Crystal record: Sc6Zn2Al3In (I4mm)

Sc6Zn2Al3In was derived from Sc3ZnAl2 (P4/mmm) by replacing 25% of the Al by In in an ordered pattern.

We optimised the atoms and lattice with plane-wave r2SCAN, keeping the symmetry. For comparison we relaxed it with PBEsol and the machine-learned potential PET-MAD-S 1.6.

Computing times, on virtual CPUs of a shared AMD EPYC server
Method | k-points | One run
r2SCAN | 7×7×7 | 82 s on 1 CPU
PBEsol | 7×7×7 | 57 s on 1 CPU
PET-MAD-S 1.6 | n/a | under 1 s on 1 CPU
One run is the wall time to compute the 12-atom cell from scratch, at fixed geometry with those k-points, plus any analysis of its bands, orbitals and charges, which differs between methods.

The density of states is a broadened average over interpolated bands, and can be 20% or more from the value at the Fermi level itself.

{"space_group": "I4mm (No. 107)", "abc_angstrom": [4.719, 4.719, 21.014], "angles": [90, 90, 90], "sites": [["In", "2a", 0, 0, 0.086], ["Al", "2a", 0, 0, 0.5856], ["Al", "2a", 0, 0, 0.4122], ["Al", "2a", 0, 0, 0.9119], ["Sc", "4b", 0, 0.5, 0.4962], ["Sc", "4b", 0, 0.5, 0.1739], ["Sc", "4b", 0, 0.5, 0.3294], ["Zn", "2a", 0, 0, 0.253], ["Zn", "2a", 0, 0, 0.7524]]}

At 0 K, r2SCAN finds no imaginary vibration at the zone centre. Its r2SCAN energy of mixing from Sc3ZnAl2 and Sc3ZnIn2 in the P4/mmm structure is +8 meV/atom.

Property | r2SCAN | PBEsol | PET-MAD-S 1.6
Formation energy (eV/atom) | −0.479 | −0.448 | −0.478
Volume per atom (Å³) | 19.50 | 19.01 | 19.56
Bulk modulus (GPa) | n/a | 81 | 73
Density of states within 0.4 eV of E_F (states/eV per atom) | 0.54 | 0.61 | n/a
Shear modulus (GPa) | n/a | 46 | 42
Debye temperature from elasticity (K) | n/a | 403 | 388

It has no band gap in r2SCAN, and the states at the Fermi level are mainly Sc d.